Relaxed structures from a DFT study of C on O's site in Ga2O3 (R-3c)

They can include metastable forms and reference structures, such as a clean host or a free molecule. Learned potentials proposed many of the starting structures, and made any amorphous part.

A periodic cell (CGa76O113, atomic moments summing to 1.3 μB), relaxed in r2SCAN:
190
Lattice="7.4783 10.0743 4.4812 12.4638 -1.4392 -4.4812 -4.9855 11.5135 -4.4812" pbc="T T T"
O 5.742 10.207 -7.851
O 8.443 11.552 -7.922
O 8.247 8.522 -7.83
Ga 7.477 10.126 -7.069
Ga 9.985 11.582 -6.472
Ga 7.487 7.201 -6.421
Ga 4.986 11.511 -6.431
O 9.215 4.426 -5.6
O 6.501 5.756 -5.601
O 11.489 5.755 -5.602
O 9.211 7.011 -5.587
O 4.235 7.067 -5.604
O 1.743 8.763 -5.602
O 6.735 8.769 -5.592
O 11.738 8.751 -5.589
O 4.013 10.072 -5.602
C 9.1 10.07 -5.604
O 1.741 11.382 -5.604
O 6.736 11.378 -5.608
O 11.736 11.398 -5.617
O 4.234 13.075 -5.6
O 9.212 13.135 -5.618
O 6.501 14.389 -5.602
O 11.49 14.397 -5.604
O 9.217 15.722 -5.605
Ga 7.477 4.311 -4.776
Ga 12.469 4.325 -4.78
Ga 0.004 8.638 -4.777
Ga 4.982 8.631 -4.772
Ga 7.488 12.949 -4.782
Ga 2.495 12.95 -4.776
Ga 12.474 12.957 -4.778
Ga 9.977 17.278 -4.777
Ga 9.988 8.564 -4.735
Ga 12.452 1.467 -4.22
Ga 9.965 5.729 -4.182
Ga 4.989 5.753 -4.19
Ga -2.479 10.082 -4.192
Ga 2.494 10.074 -4.187
Ga 12.462 10.075 -4.19
Ga 4.992 14.385 -4.187
Ga 9.976 14.398 -4.193
Ga 12.469 18.706 -4.191
Ga 7.472 10.024 -4.131
O 8.463 -0.005 -3.363
O 10.727 1.31 -3.366
O 8.235 2.998 -3.358
O 13.219 3.024 -3.374
O 5.965 4.314 -3.362
O 10.952 4.309 -3.36
O 3.252 5.63 -3.365
O 8.232 5.61 -3.35
O 13.22 5.636 -3.362
O 0.762 7.327 -3.362
O 5.739 7.32 -3.356
O 10.721 7.308 -3.351
O -1.51 8.638 -3.358
O 3.476 8.635 -3.36
O 13.448 8.636 -3.356
O 0.761 9.946 -3.364
O 5.738 9.938 -3.351
O 3.253 11.641 -3.363
O 8.246 11.628 -3.373
O 13.223 11.645 -3.361
O -1.709 11.654 -3.409
O 5.974 12.944 -3.365
O 0.986 12.954 -3.366
O 10.954 12.952 -3.368
O -1.741 14.281 -3.372
O 3.255 14.26 -3.361
O 8.239 14.258 -3.361
O 13.227 14.264 -3.362
O 5.746 15.955 -3.359
O 10.734 15.963 -3.364
O 15.718 15.967 -3.361
O 8.464 17.27 -3.36
O 13.453 17.276 -3.357
O 10.735 18.581 -3.362
O 8.44 8.598 -3.281
O 10.754 9.937 -3.313
Ga 4.986 2.877 -2.54
Ga 9.972 2.874 -2.532
Ga 14.953 2.906 -2.542
Ga -2.488 7.192 -2.532
Ga 2.497 7.196 -2.534
Ga 7.465 7.168 -2.504
Ga 12.467 7.2 -2.527
Ga 0.001 11.514 -2.534
Ga 4.984 11.514 -2.532
Ga 9.984 11.51 -2.531
Ga 14.955 11.512 -2.536
Ga 2.498 15.826 -2.53
Ga 7.485 15.829 -2.535
Ga 12.47 15.831 -2.536
Ga 9.972 20.148 -2.537
Ga 2.5 4.325 -1.955
Ga 17.447 12.946 -1.953
Ga 12.465 12.952 -1.95
Ga 4.989 0 -1.947
Ga 7.482 4.307 -1.946
Ga 12.463 4.32 -1.947
Ga 0.01 8.633 -1.949
Ga 4.984 8.63 -1.936
Ga 9.96 8.63 -1.917
Ga 14.958 8.636 -1.947
Ga 2.494 12.953 -1.949
Ga 7.48 12.953 -1.948
Ga 0.008 17.27 -1.942
Ga 4.99 17.269 -1.941
Ga 9.975 17.269 -1.949
O 1.515 2.892 -1.151
O 4.229 1.575 -1.131
O 6.5 2.874 -1.121
O -0.754 4.196 -1.132
O 4.233 4.189 -1.121
O 9.218 4.181 -1.117
O 1.74 5.89 -1.124
O 6.723 5.874 -1.11
O 11.709 5.884 -1.117
O 16.7 5.888 -1.119
O 4.007 7.192 -1.118
O 8.992 7.182 -1.092
O 13.978 7.201 -1.117
O 1.746 8.505 -1.122
O 6.71 8.496 -1.096
O 11.705 8.498 -1.109
O 16.696 8.503 -1.121
O 4.23 10.204 -1.119
O 9.214 10.207 -1.109
O 14.201 10.202 -1.12
O 1.522 11.515 -1.121
O 6.502 11.511 -1.126
O 11.488 11.518 -1.113
O 16.467 11.51 -1.124
O 4.234 12.824 -1.124
O 9.216 12.822 -1.128
O 14.2 12.82 -1.121
O 1.747 14.524 -1.12
O 6.725 14.522 -1.124
O 11.709 14.522 -1.125
O 4.011 15.832 -1.117
O 8.995 15.832 -1.124
O 1.743 17.143 -1.116
O 6.728 17.141 -1.119
O 4.234 18.841 -1.115
O 6.504 20.144 -1.13
Ga 2.484 1.447 -0.328
Ga 9.975 5.747 -0.285
Ga 4.985 5.754 -0.29
Ga 2.493 10.076 -0.292
Ga 7.477 10.07 -0.293
Ga 12.466 10.073 -0.294
Ga 17.449 10.075 -0.304
Ga 4.989 14.393 -0.299
Ga 9.973 14.391 -0.301
Ga 2.5 18.71 -0.293
Ga 4.99 2.878 0.291
Ga 2.492 7.202 0.293
Ga 7.481 7.19 0.311
Ga 12.465 7.194 0.3
Ga 4.985 11.514 0.293
Ga 9.973 11.514 0.294
Ga 14.958 11.508 0.294
Ga 2.501 15.835 0.297
Ga 7.481 15.836 0.292
O 5.744 4.444 1.123
O 3.478 5.767 1.119
O 8.462 5.75 1.131
O 5.744 7.063 1.129
O 10.731 7.062 1.128
O 3.253 8.766 1.122
O 8.234 8.763 1.123
O 13.224 8.764 1.121
O 5.966 10.075 1.119
O 10.954 10.074 1.12
O 3.252 11.385 1.121
O 8.235 11.385 1.114
O 13.224 11.382 1.121
O 5.743 13.085 1.111
O 10.729 13.086 1.113
O 3.475 14.39 1.118
O 8.461 14.398 1.108
O 5.744 15.703 1.118
Ga 4.99 8.636 1.946
Ga 9.972 8.634 1.944
Ga 7.482 12.956 1.928
Ga 7.478 10.078 2.528
O 9.215 9.942 3.347
O 6.71 11.649 3.336
O 6.506 8.638 3.365

A periodic cell (CGa76O113, charge +2), relaxed in r2SCAN:
190
Lattice="7.4783 10.0743 4.4812 12.4638 -1.4392 -4.4812 -4.9855 11.5135 -4.4812" pbc="T T T"
O 5.682 10.229 -7.863
O 8.403 11.61 -7.929
O 8.644 8.943 -7.354
Ga 7.339 10.294 -7.08
C 9.638 9.661 -6.505
Ga 4.927 11.553 -6.424
Ga 7.489 7.208 -6.332
Ga 9.931 11.641 -6.347
O 9.208 4.43 -5.607
O 11.494 5.749 -5.607
O 6.504 5.761 -5.593
O 9.216 6.977 -5.579
O 4.261 7.081 -5.628
O 1.763 8.764 -5.612
O 6.78 8.846 -5.588
O 4.019 10.085 -5.603
O 1.737 11.38 -5.603
O 6.757 11.384 -5.599
O 11.706 11.377 -5.588
O 4.22 13.098 -5.584
O 9.174 13.145 -5.586
O 6.489 14.405 -5.598
O 11.468 14.372 -5.619
O 9.221 15.716 -5.601
O 11.942 8.683 -5.496
Ga 10.108 8.571 -4.874
Ga 7.483 4.309 -4.763
Ga 12.477 4.339 -4.779
Ga 0.048 8.618 -4.773
Ga 4.982 8.64 -4.78
Ga 2.478 12.945 -4.763
Ga 12.473 12.951 -4.776
Ga 9.979 17.281 -4.784
Ga 7.457 12.986 -4.748
Ga -2.419 9.975 -4.325
Ga 12.406 1.515 -4.234
Ga 9.97 5.736 -4.174
Ga 4.996 5.759 -4.185
Ga 2.509 10.078 -4.186
Ga 4.979 14.405 -4.18
Ga 9.985 14.418 -4.175
Ga 12.457 18.716 -4.206
Ga 7.385 10.051 -4.066
Ga 12.502 10.075 -4.126
O 8.442 0.007 -3.363
O 10.706 1.316 -3.351
O 13.216 3.033 -3.369
O 5.963 4.322 -3.351
O 10.954 4.317 -3.355
O 3.262 5.631 -3.372
O 8.233 5.618 -3.353
O 13.226 5.639 -3.361
O 0.781 7.317 -3.367
O 5.762 7.343 -3.382
O 10.734 7.326 -3.377
O -1.496 8.599 -3.367
O 3.488 8.631 -3.368
O 8.474 8.648 -3.431
O 0.779 9.935 -3.37
O 10.726 9.95 -3.406
O 8.269 11.602 -3.441
O 3.248 11.651 -3.356
O 5.974 12.95 -3.361
O 10.957 12.964 -3.369
O 3.241 14.263 -3.358
O 8.242 14.258 -3.351
O 13.232 14.292 -3.362
O 5.74 15.967 -3.358
O 10.766 15.98 -3.371
O 15.709 16.06 -3.378
O 8.468 17.27 -3.365
O 10.738 18.586 -3.368
O 8.223 3.006 -3.346
O 13.486 8.642 -3.314
O 5.688 9.959 -3.337
O 13.228 11.663 -3.346
O 0.957 12.922 -3.338
O -1.777 14.196 -3.344
O 13.551 17.361 -3.338
O -1.765 11.323 -3.082
Ga 4.976 2.889 -2.526
Ga 9.962 2.895 -2.529
Ga 14.94 2.898 -2.548
Ga -2.488 7.188 -2.525
Ga 2.521 7.194 -2.538
Ga 7.494 7.197 -2.546
Ga 12.472 7.203 -2.531
Ga 4.966 11.538 -2.505
Ga 9.985 11.513 -2.545
Ga 14.962 11.518 -2.521
Ga 2.48 15.826 -2.549
Ga 7.484 15.839 -2.537
Ga 12.498 15.859 -2.533
Ga 9.961 20.148 -2.546
Ga 0.093 11.463 -2.416
Ga 2.495 4.34 -1.977
Ga 0.059 8.585 -1.951
Ga 9.977 8.643 -1.997
Ga 17.444 12.957 -1.952
Ga -0.034 17.252 -1.977
Ga 4.991 17.265 -1.954
Ga 9.986 17.269 -1.959
Ga 4.988 0.008 -1.948
Ga 7.464 4.308 -1.937
Ga 12.463 4.331 -1.944
Ga 4.982 8.631 -1.931
Ga 14.962 8.64 -1.932
Ga 2.511 12.974 -1.937
Ga 7.476 12.97 -1.934
Ga 12.465 12.968 -1.941
O 1.484 2.93 -1.167
O 4.179 1.516 -1.052
O 6.473 2.86 -1.109
O -0.763 4.212 -1.133
O 4.209 4.157 -1.111
O 9.204 4.192 -1.112
O 1.745 5.893 -1.129
O 6.723 5.884 -1.12
O 11.705 5.896 -1.119
O 16.725 5.883 -1.114
O 4.03 7.177 -1.123
O 8.992 7.209 -1.14
O 13.982 7.201 -1.109
O 1.794 8.494 -1.122
O 6.734 8.512 -1.138
O 11.7 8.509 -1.129
O 16.71 8.497 -1.128
O 4.244 10.209 -1.102
O 9.217 10.202 -1.145
O 14.203 10.213 -1.104
O 1.571 11.546 -1.077
O 6.516 11.516 -1.13
O 11.485 11.514 -1.131
O 16.459 11.53 -1.118
O 4.245 12.836 -1.116
O 9.216 12.821 -1.142
O 14.194 12.829 -1.109
O 1.742 14.525 -1.115
O 6.72 14.535 -1.125
O 11.714 14.536 -1.125
O 9.001 15.839 -1.134
O 3.993 15.852 -1.11
O 1.69 17.089 -1.141
O 6.726 17.15 -1.125
O 4.18 18.849 -1.095
O 6.511 20.125 -1.141
Ga 2.421 18.605 -0.385
Ga 2.399 1.514 -0.35
Ga 4.991 5.73 -0.309
Ga 9.966 5.765 -0.306
Ga 2.512 10.07 -0.273
Ga 7.49 10.076 -0.303
Ga 12.462 10.071 -0.303
Ga 17.425 10.094 -0.319
Ga 4.989 14.406 -0.294
Ga 9.975 14.398 -0.314
Ga 4.968 2.841 0.311
Ga 2.499 7.198 0.287
Ga 7.476 7.194 0.277
Ga 12.467 7.194 0.292
Ga 4.991 11.514 0.31
Ga 9.976 11.523 0.275
Ga 14.934 11.521 0.306
Ga 2.503 15.829 0.309
Ga 7.479 15.835 0.288
O 5.724 4.426 1.109
O 3.473 5.748 1.108
O 8.453 5.766 1.132
O 5.752 7.064 1.13
O 10.717 7.066 1.125
O 3.259 8.755 1.126
O 8.233 8.764 1.121
O 13.208 8.767 1.121
O 5.981 10.064 1.123
O 10.948 10.088 1.116
O 3.268 11.39 1.143
O 8.247 11.382 1.12
O 13.196 11.39 1.139
O 5.742 13.09 1.112
O 10.729 13.082 1.113
O 3.474 14.402 1.124
O 8.463 14.397 1.09
O 5.739 15.705 1.112
Ga 4.987 8.632 1.932
Ga 9.973 8.652 1.879
Ga 7.476 12.965 1.914
Ga 7.482 10.088 2.525
O 6.701 11.653 3.336
O 6.559 8.649 3.422
O 9.226 9.938 3.407

A periodic cell (CGa76O113, charge +4), relaxed in r2SCAN:
190
Lattice="7.4783 10.0743 4.4812 12.4638 -1.4392 -4.4812 -4.9855 11.5135 -4.4812" pbc="T T T"
Ga 7.474 10.078 -8.398
O 8.29 8.496 -7.872
O 5.689 10.17 -7.88
O 8.449 11.572 -7.866
Ga 7.508 7.23 -6.488
Ga 4.956 11.467 -6.487
Ga 9.969 11.59 -6.541
O 9.204 4.46 -5.616
O 6.522 5.821 -5.606
O 11.456 5.763 -5.598
O 4.258 7.12 -5.608
O 9.185 7.124 -5.606
O 1.729 8.777 -5.603
O 11.635 8.772 -5.602
O 6.793 8.975 -5.638
O 4.008 10.08 -5.605
C 7.518 10.077 -5.606
O 6.794 11.178 -5.573
O 1.725 11.388 -5.613
O 11.637 11.388 -5.607
O 4.25 13.03 -5.601
O 9.191 13.025 -5.606
O 6.518 14.325 -5.604
O 11.47 14.39 -5.62
O 9.213 15.681 -5.602
Ga 7.463 4.334 -4.788
Ga 12.462 4.338 -4.785
Ga 0 8.624 -4.788
Ga 2.495 12.95 -4.783
Ga 12.45 12.954 -4.783
Ga 9.95 17.262 -4.783
Ga 9.973 8.556 -4.67
Ga 4.953 8.687 -4.726
Ga 7.512 12.922 -4.725
Ga 12.445 1.525 -4.186
Ga 9.978 5.701 -4.184
Ga 4.991 5.793 -4.199
Ga -2.426 10.041 -4.188
Ga 2.441 10.085 -4.19
Ga 12.433 10.075 -4.196
Ga 5 14.365 -4.193
Ga 9.986 14.421 -4.184
Ga 12.389 18.664 -4.189
O 8.435 -0.013 -3.384
O 8.23 2.993 -3.364
O 13.238 3.03 -3.364
O 5.975 4.348 -3.367
O 10.953 4.27 -3.365
O 8.249 5.598 -3.365
O 13.21 5.616 -3.369
O 3.258 5.657 -3.368
O 0.743 7.337 -3.369
O 5.753 7.378 -3.395
O -1.512 8.607 -3.365
O 13.405 8.636 -3.365
O 3.451 8.665 -3.35
O 10.665 9.939 -3.41
O 0.707 9.962 -3.366
O 3.2 11.644 -3.36
O 13.184 11.647 -3.367
O 5.993 12.913 -3.386
O 0.953 12.964 -3.362
O 10.966 12.987 -3.367
O 3.255 14.24 -3.363
O -1.749 14.298 -3.399
O 8.254 14.255 -3.352
O 13.229 14.277 -3.363
O 5.75 15.934 -3.366
O 10.752 15.985 -3.37
O 15.725 15.966 -3.381
O 8.463 17.267 -3.371
O 10.687 18.59 -3.366
O 10.736 1.261 -3.335
O 10.706 7.287 -3.333
O 8.45 8.579 -3.346
O 5.69 9.983 -3.33
O -1.8 11.653 -3.319
O 8.293 11.657 -3.34
O 13.472 17.312 -3.344
Ga 7.477 10.075 -2.819
Ga 9.958 2.84 -2.529
Ga 4.994 2.907 -2.547
Ga 14.971 2.922 -2.545
Ga 7.461 7.112 -2.548
Ga -2.49 7.172 -2.546
Ga 2.466 7.208 -2.546
Ga 12.469 7.17 -2.538
Ga -0.029 11.534 -2.531
Ga 14.924 11.519 -2.54
Ga 4.909 11.564 -2.543
Ga 10.043 11.551 -2.546
Ga 2.5 15.81 -2.539
Ga 7.489 15.842 -2.545
Ga 12.489 15.851 -2.534
Ga 9.93 20.154 -2.539
Ga 4.978 0.019 -1.957
Ga 7.49 4.295 -1.951
Ga 2.506 4.35 -1.957
Ga 14.922 8.639 -1.954
Ga -0.027 8.65 -1.952
Ga 17.43 12.949 -1.954
Ga 12.47 12.983 -1.952
Ga 4.993 17.244 -1.953
Ga 0.009 17.265 -1.957
Ga 12.449 4.286 -1.945
Ga 9.984 8.569 -1.893
Ga 4.914 8.651 -1.922
Ga 2.459 12.955 -1.949
Ga 7.515 13.008 -1.918
Ga 9.985 17.282 -1.948
O 1.487 2.907 -1.158
O 16.677 8.483 -1.158
O 6.742 8.629 -1.247
O 9.092 10.159 -1.245
O 6.59 11.438 -1.24
O 4.25 18.845 -1.156
O 4.224 1.574 -1.132
O 6.497 2.878 -1.125
O -0.769 4.166 -1.124
O 4.234 4.197 -1.124
O 9.223 4.153 -1.122
O 1.73 5.9 -1.128
O 6.716 5.909 -1.129
O 11.706 5.865 -1.13
O 16.712 5.895 -1.127
O 3.998 7.204 -1.12
O 8.967 7.165 -1.095
O 13.962 7.19 -1.127
O 1.71 8.517 -1.132
O 11.7 8.505 -1.119
O 4.207 10.235 -1.094
O 14.186 10.211 -1.122
O 1.466 11.523 -1.121
O 11.458 11.5 -1.132
O 16.46 11.516 -1.13
O 4.242 12.816 -1.125
O 9.243 12.824 -1.097
O 14.191 12.832 -1.123
O 1.725 14.52 -1.122
O 6.72 14.523 -1.116
O 11.726 14.552 -1.123
O 3.998 15.824 -1.118
O 8.998 15.843 -1.134
O 1.733 17.14 -1.132
O 6.723 17.137 -1.128
O 6.468 20.174 -1.121
Ga 2.509 1.508 -0.355
Ga 9.983 5.716 -0.292
Ga 4.975 5.766 -0.301
Ga 2.448 10.08 -0.295
Ga 12.459 10.068 -0.298
Ga 17.376 10.067 -0.328
Ga 4.987 14.398 -0.296
Ga 9.991 14.428 -0.298
Ga 2.526 18.659 -0.331
Ga 7.471 10.077 -0.174
Ga 5.003 2.901 0.286
Ga 7.505 7.144 0.301
Ga 2.473 7.204 0.282
Ga 12.464 7.18 0.289
Ga 4.917 11.515 0.301
Ga 14.928 11.523 0.293
Ga 9.995 11.571 0.301
Ga 2.494 15.815 0.295
Ga 7.482 15.843 0.286
O 5.751 4.474 1.109
O 8.471 5.728 1.123
O 3.492 5.789 1.117
O 10.733 7.042 1.105
O 5.772 7.124 1.115
O 3.214 8.772 1.105
O 8.238 8.753 1.112
O 13.178 8.773 1.12
O 5.943 10.077 1.114
O 10.878 10.079 1.114
O 3.205 11.388 1.122
O 8.238 11.401 1.115
O 13.185 11.389 1.108
O 5.765 13.026 1.118
O 10.74 13.114 1.122
O 3.48 14.373 1.114
O 8.472 14.418 1.105
O 5.746 15.673 1.121
Ga 4.922 8.637 1.929
Ga 9.993 8.586 1.929
Ga 7.501 13.009 1.927
Ga 7.471 10.078 2.399
O 6.592 8.717 3.471
O 9.092 9.995 3.474
O 6.742 11.521 3.481

A periodic cell (CGa76O113, charge -1, atomic moments summing to 0.6 μB), relaxed in r2SCAN:
190
Lattice="7.4783 10.0743 4.4812 12.4638 -1.4392 -4.4812 -4.9855 11.5135 -4.4812" pbc="T T T"
O 8.434 11.557 -7.931
O 8.226 8.51 -7.837
O 5.751 10.218 -7.842
Ga 7.496 10.148 -6.979
Ga 7.471 7.212 -6.42
Ga 4.953 11.523 -6.435
Ga 9.997 11.513 -6.399
O 9.212 4.431 -5.599
O 6.492 5.751 -5.602
O 11.486 5.757 -5.605
O 4.207 7.049 -5.598
O 9.21 7.022 -5.596
O 6.636 8.71 -5.604
O 1.728 8.759 -5.607
O 11.778 8.751 -5.593
O 3.98 10.072 -5.604
C 9.004 10.076 -5.601
O 1.725 11.387 -5.603
O 6.633 11.439 -5.6
O 11.778 11.398 -5.611
O 4.207 13.097 -5.608
O 9.21 13.131 -5.608
O 6.492 14.397 -5.604
O 11.488 14.397 -5.597
O 9.212 15.721 -5.607
Ga 7.476 4.315 -4.776
Ga 12.46 4.327 -4.777
Ga -0.006 8.642 -4.776
Ga 4.956 8.623 -4.771
Ga 9.997 8.639 -4.801
Ga 7.473 12.938 -4.786
Ga 2.483 12.955 -4.774
Ga 12.477 12.96 -4.775
Ga 9.977 17.276 -4.777
Ga 12.445 1.461 -4.21
Ga 4.983 5.748 -4.192
Ga 9.956 5.763 -4.188
Ga 7.495 10.002 -4.224
Ga -2.498 10.086 -4.175
Ga 2.491 10.08 -4.194
Ga 12.471 10.082 -4.191
Ga 4.984 14.389 -4.194
Ga 9.963 14.39 -4.194
Ga 12.477 18.719 -4.174
O 8.448 -0.004 -3.363
O 10.707 1.33 -3.385
O 8.226 3.004 -3.36
O 13.212 3.026 -3.37
O 5.957 4.311 -3.359
O 10.944 4.328 -3.363
O 3.245 5.624 -3.361
O 8.224 5.613 -3.353
O 13.217 5.639 -3.363
O 0.76 7.325 -3.361
O 10.73 7.332 -3.378
O -1.511 8.64 -3.358
O 3.468 8.635 -3.362
O 13.456 8.639 -3.357
O 0.765 9.941 -3.37
O 5.753 9.929 -3.361
O -1.691 11.644 -3.421
O 3.259 11.643 -3.368
O 8.226 11.641 -3.368
O 13.231 11.646 -3.353
O 10.952 12.948 -3.367
O 0.991 12.951 -3.363
O 5.961 12.961 -3.355
O 3.251 14.266 -3.359
O 8.229 14.266 -3.362
O 13.223 14.262 -3.359
O 5.739 15.96 -3.361
O 10.723 15.957 -3.365
O 15.711 15.96 -3.359
O 8.454 17.27 -3.362
O 13.437 17.262 -3.369
O 10.73 18.579 -3.361
O 5.723 7.304 -3.339
O 8.435 8.593 -3.272
O 10.773 9.946 -3.301
O -1.736 14.26 -3.342
Ga 4.978 2.875 -2.53
Ga 9.968 2.887 -2.535
Ga 14.945 2.88 -2.533
Ga -2.499 7.201 -2.528
Ga 2.498 7.193 -2.532
Ga 7.459 7.176 -2.512
Ga 12.461 7.208 -2.537
Ga 0.009 11.506 -2.533
Ga 5.001 11.503 -2.55
Ga 9.965 11.505 -2.55
Ga 14.959 11.511 -2.532
Ga 2.492 15.829 -2.526
Ga 7.474 15.83 -2.535
Ga 12.459 15.829 -2.533
Ga 9.96 20.143 -2.535
Ga 2.494 4.322 -1.953
Ga 9.95 8.631 -1.952
Ga 7.479 12.948 -1.958
Ga 9.962 17.264 -1.953
Ga 4.973 0.005 -1.941
Ga 7.473 4.31 -1.946
Ga 12.46 4.321 -1.949
Ga 0.014 8.628 -1.949
Ga 4.991 8.631 -1.945
Ga 14.955 8.635 -1.946
Ga 12.461 12.945 -1.949
Ga 17.447 12.948 -1.949
Ga 2.503 12.954 -1.948
Ga 0.001 17.271 -1.936
Ga 4.985 17.272 -1.942
O 4.219 1.58 -1.124
O 1.514 2.893 -1.146
O 6.489 2.88 -1.117
O -0.757 4.199 -1.131
O 4.224 4.19 -1.113
O 9.21 4.191 -1.119
O 1.735 5.889 -1.121
O 6.72 5.873 -1.107
O 11.706 5.887 -1.122
O 16.695 5.89 -1.119
O 4.005 7.192 -1.114
O 8.992 7.182 -1.093
O 13.976 7.199 -1.118
O 1.75 8.499 -1.12
O 6.706 8.493 -1.089
O 11.7 8.495 -1.115
O 16.691 8.506 -1.117
O 4.234 10.201 -1.124
O 9.213 10.207 -1.112
O 14.196 10.201 -1.118
O 1.544 11.513 -1.122
O 6.499 11.509 -1.123
O 11.483 11.519 -1.11
O 16.462 11.51 -1.122
O 4.236 12.822 -1.122
O 9.213 12.823 -1.127
O 14.198 12.821 -1.118
O 1.752 14.527 -1.117
O 6.723 14.52 -1.122
O 11.702 14.514 -1.124
O 4.011 15.833 -1.116
O 8.985 15.829 -1.122
O 1.74 17.144 -1.115
O 6.721 17.14 -1.117
O 4.229 18.839 -1.115
O 6.496 20.143 -1.132
Ga 2.47 1.445 -0.287
Ga 4.982 5.752 -0.284
Ga 9.973 5.754 -0.286
Ga 2.499 10.071 -0.294
Ga 7.477 10.068 -0.3
Ga 12.455 10.069 -0.3
Ga 17.454 10.073 -0.295
Ga 4.988 14.392 -0.297
Ga 9.965 14.388 -0.299
Ga 2.496 18.718 -0.283
Ga 4.979 2.872 0.303
Ga 2.493 7.196 0.298
Ga 7.48 7.192 0.308
Ga 12.46 7.197 0.293
Ga 4.988 11.513 0.286
Ga 9.969 11.513 0.289
Ga 14.949 11.511 0.295
Ga 2.498 15.835 0.3
Ga 7.473 15.835 0.294
O 5.738 4.442 1.128
O 3.469 5.755 1.125
O 8.456 5.751 1.132
O 5.74 7.06 1.131
O 10.728 7.063 1.129
O 3.254 8.763 1.123
O 8.231 8.764 1.126
O 13.216 8.765 1.118
O 5.964 10.075 1.119
O 10.949 10.074 1.12
O 3.256 11.383 1.123
O 8.233 11.383 1.114
O 13.215 11.382 1.122
O 5.741 13.087 1.113
O 10.725 13.085 1.114
O 3.474 14.39 1.12
O 8.454 14.397 1.11
O 5.738 15.707 1.121
Ga 7.482 12.953 1.933
Ga 4.99 8.637 1.952
Ga 9.966 8.636 1.95
Ga 7.477 10.08 2.537
O 6.706 11.653 3.33
O 6.498 8.64 3.363
O 9.212 9.943 3.351
